Relaxed structures: ZrNbCN

The amount of S in ZrNbCN was varied, by putting it in place of one N atom in cells of 28 and 16 atoms. In each cell the atoms and the lattice relaxed.

ZrNbCN (R3m), relaxed in r2SCAN (VASP):
{"group": "R3m", "cell": {"a": 3.208, "c": 15.808}, "sites": [["C", "3a", 0, 0, 0.5032], ["N", "3a", 0, 0, 0.9977], ["Nb", "3a", 0, 0, 0.2469], ["Zr", "3a", 0, 0, 0.7522]]}

ZrNbCN (R3m), relaxed in LDA (VASP):
{"group": "R3m", "cell": {"a": 3.171, "c": 15.585}, "sites": [["C", "3a", 0, 0, 0.5034], ["N", "3a", 0, 0, 0.9973], ["Nb", "3a", 0, 0, 0.2479], ["Zr", "3a", 0, 0, 0.7515]]}

S substituting for N in ZrNbCN (R3m), 14.3% S, relaxed in r2SCAN (VASP):
{"group": "R3", "cell": {"a": 8.581, "c": 16.008}, "sites": [["C", "3a", 0, 0, 0.4973], ["C", "9b", 0.052, 0.8152, 0.1617], ["C", "9b", 0.1489, 0.4284, 0.499], ["N", "9b", 0.0456, 0.81, 0.669], ["N", "9b", 0.1429, 0.4313, 0.0019], ["Nb", "3a", 0, 0, 0.7533], ["Nb", "9b", 0.0458, 0.8113, 0.4201], ["Nb", "9b", 0.1207, 0.4062, 0.7568], ["S", "3a", 0, 0, 0.0055], ["Zr", "3a", 0, 0, 0.2467], ["Zr", "9b", 0.0482, 0.7986, 0.9086], ["Zr", "9b", 0.1425, 0.431, 0.2486]]}

S substituting for N in ZrNbCN (R3m), 14.3% S, relaxed in LDA (VASP):
{"group": "R3", "cell": {"a": 8.477, "c": 15.777}, "sites": [["C", "3a", 0, 0, 0.4969], ["C", "9b", 0.0522, 0.8152, 0.1613], ["C", "9b", 0.1493, 0.4284, 0.4989], ["N", "9b", 0.0454, 0.8097, 0.6694], ["N", "9b", 0.1433, 0.4313, 0.0025], ["Nb", "3a", 0, 0, 0.7526], ["Nb", "9b", 0.0454, 0.8102, 0.4191], ["Nb", "9b", 0.1233, 0.4061, 0.756], ["S", "3a", 0, 0, 0.0058], ["Zr", "3a", 0, 0, 0.247], ["Zr", "9b", 0.0493, 0.799, 0.9098], ["Zr", "9b", 0.1424, 0.4304, 0.249]]}

S substituting for N in ZrNbCN (R3m), 14.3% S, relaxed in PBEsol (SIESTA):
{"group": "R3", "cell": {"a": 8.529, "c": 15.891}, "sites": [["C", "3a", 0, 0, 0.497], ["C", "9b", 0.0521, 0.8151, 0.1615], ["C", "9b", 0.1492, 0.4285, 0.4991], ["N", "9b", 0.0455, 0.8096, 0.6692], ["N", "9b", 0.1432, 0.4311, 0.0023], ["Nb", "3a", 0, 0, 0.753], ["Nb", "9b", 0.0455, 0.8103, 0.4195], ["Nb", "9b", 0.123, 0.4062, 0.7563], ["S", "3a", 0, 0, 0.0056], ["Zr", "3a", 0, 0, 0.2466], ["Zr", "9b", 0.049, 0.7991, 0.9094], ["Zr", "9b", 0.1424, 0.4305, 0.2486]]}

S substituting for N in ZrNbCN (R3m), 25% S, relaxed in r2SCAN (VASP):
{"group": "R3m", "cell": {"a": 6.557, "c": 16.129}, "sites": [["C", "3a", 0, 0, 0.494], ["C", "9b", 0.1687, 0.3373, 0.8381], ["N", "9b", 0.1684, 0.3369, 0.333], ["Nb", "3a", 0, 0, 0.244], ["Nb", "9b", 0.0429, 0.5214, 0.2447], ["S", "3a", 0, 0, 0.9907], ["Zr", "3a", 0, 0, 0.7577], ["Zr", "9b", 0.1739, 0.3478, 0.0888]]}

S substituting for N in ZrNbCN (R3m), 25% S, relaxed in LDA (VASP):
{"group": "R3m", "cell": {"a": 6.475, "c": 15.888}, "sites": [["C", "3a", 0, 0, 0.4951], ["C", "9b", 0.1679, 0.3358, 0.8385], ["N", "9b", 0.168, 0.336, 0.3323], ["Nb", "3a", 0, 0, 0.2462], ["Nb", "9b", 0.0395, 0.5198, 0.2447], ["S", "3a", 0, 0, 0.9907], ["Zr", "3a", 0, 0, 0.7559], ["Zr", "9b", 0.1738, 0.3476, 0.0884]]}

S substituting for N in ZrNbCN (R3m), 25% S, relaxed in PBEsol (SIESTA):
{"group": "R3m", "cell": {"a": 6.515, "c": 16.004}, "sites": [["C", "3a", 0, 0, 0.5051], ["C", "9b", 0.0024, 0.5012, 0.4949], ["N", "9b", 0.003, 0.5015, 0.0008], ["Nb", "3a", 0, 0, 0.7545], ["Nb", "9b", 0.1866, 0.3732, 0.0888], ["S", "3a", 0, 0, 0.0092], ["Zr", "3a", 0, 0, 0.2434], ["Zr", "9b", 0.0142, 0.5071, 0.2447]]}
